Relaxed structures: CoGaGe

In CoGaGe, every Co atom was replaced by Cu or Pt. Each began in the structure of CoGaGe, and the atoms and the lattice relaxed within its symmetry.

CoGaGe (F-43m), relaxed in LDA (GPAW):
{"group": "F-43m", "cell": {"a": 5.532}, "sites": [["Co", "4a", 0, 0, 0], ["Ga", "4c", 0.25, 0.25, 0.25], ["Ge", "4d", 0.25, 0.25, 0.75]]}

CoGaGe (F-43m), relaxed in vdW-DF3-opt2 (Quantum ESPRESSO):
{"group": "F-43m", "cell": {"a": 5.602}, "sites": [["Co", "4a", 0, 0, 0], ["Ga", "4c", 0.25, 0.25, 0.25], ["Ge", "4d", 0.25, 0.25, 0.75]]}

CoGaGe (F-43m), relaxed in rSCAN (GPAW):
{"group": "F-43m", "cell": {"a": 5.584}, "sites": [["Co", "4a", 0, 0, 0], ["Ga", "4c", 0.25, 0.25, 0.25], ["Ge", "4d", 0.25, 0.25, 0.75]]}

CuGaGe (F-43m), relaxed in LDA (GPAW):
{"group": "F-43m", "cell": {"a": 5.732}, "sites": [["Cu", "4a", 0, 0, 0], ["Ga", "4c", 0.25, 0.25, 0.25], ["Ge", "4d", 0.25, 0.25, 0.75]]}

CuGaGe (F-43m), relaxed in vdW-DF3-opt2 (Quantum ESPRESSO):
{"group": "F-43m", "cell": {"a": 5.834}, "sites": [["Cu", "4a", 0, 0, 0], ["Ga", "4c", 0.25, 0.25, 0.25], ["Ge", "4d", 0.25, 0.25, 0.75]]}

CuGaGe (F-43m), relaxed in rSCAN (GPAW):
{"group": "F-43m", "cell": {"a": 5.796}, "sites": [["Cu", "4a", 0, 0, 0], ["Ga", "4c", 0.25, 0.25, 0.25], ["Ge", "4d", 0.25, 0.25, 0.75]]}

PtGaGe (F-43m), relaxed in LDA (GPAW):
{"group": "F-43m", "cell": {"a": 5.908}, "sites": [["Ga", "4c", 0.25, 0.25, 0.25], ["Ge", "4d", 0.25, 0.25, 0.75], ["Pt", "4a", 0, 0, 0]]}

PtGaGe (F-43m), relaxed in vdW-DF3-opt2 (Quantum ESPRESSO):
{"group": "F-43m", "cell": {"a": 5.999}, "sites": [["Ga", "4c", 0.25, 0.25, 0.25], ["Ge", "4d", 0.25, 0.25, 0.75], ["Pt", "4a", 0, 0, 0]]}

PtGaGe (F-43m), relaxed in rSCAN (GPAW):
{"group": "F-43m", "cell": {"a": 5.963}, "sites": [["Ga", "4c", 0.25, 0.25, 0.25], ["Ge", "4d", 0.25, 0.25, 0.75], ["Pt", "4a", 0, 0, 0]]}

PtGaGe (F-43m), held on the lattice of CoGaGe, relaxed in r2SCAN (VASP):
{"group": "F-43m", "cell": {"a": 5.584}, "sites": [["Ga", "4c", 0.25, 0.25, 0.25], ["Ge", "4d", 0.25, 0.25, 0.75], ["Pt", "4a", 0, 0, 0]]}

PtGaGe (F-43m), held on the lattice of CoGaGe, relaxed in PBEsol (VASP):
{"group": "F-43m", "cell": {"a": 5.572}, "sites": [["Ga", "4c", 0.25, 0.25, 0.25], ["Ge", "4d", 0.25, 0.25, 0.75], ["Pt", "4a", 0, 0, 0]]}

PtGaGe (F-43m), held on the lattice of CoGaGe, relaxed in LDA (GPAW):
{"group": "F-43m", "cell": {"a": 5.532}, "sites": [["Ga", "4c", 0.25, 0.25, 0.25], ["Ge", "4d", 0.25, 0.25, 0.75], ["Pt", "4a", 0, 0, 0]]}

PtGaGe (F-43m), held on the lattice of CoGaGe, relaxed in vdW-DF3-opt2 (Quantum ESPRESSO):
{"group": "F-43m", "cell": {"a": 5.602}, "sites": [["Ga", "4c", 0.25, 0.25, 0.25], ["Ge", "4d", 0.25, 0.25, 0.75], ["Pt", "4a", 0, 0, 0]]}

PtGaGe (F-43m), held on the lattice of CoGaGe, relaxed in rSCAN (GPAW):
{"group": "F-43m", "cell": {"a": 5.584}, "sites": [["Ga", "4c", 0.25, 0.25, 0.25], ["Ge", "4d", 0.25, 0.25, 0.75], ["Pt", "4a", 0, 0, 0]]}
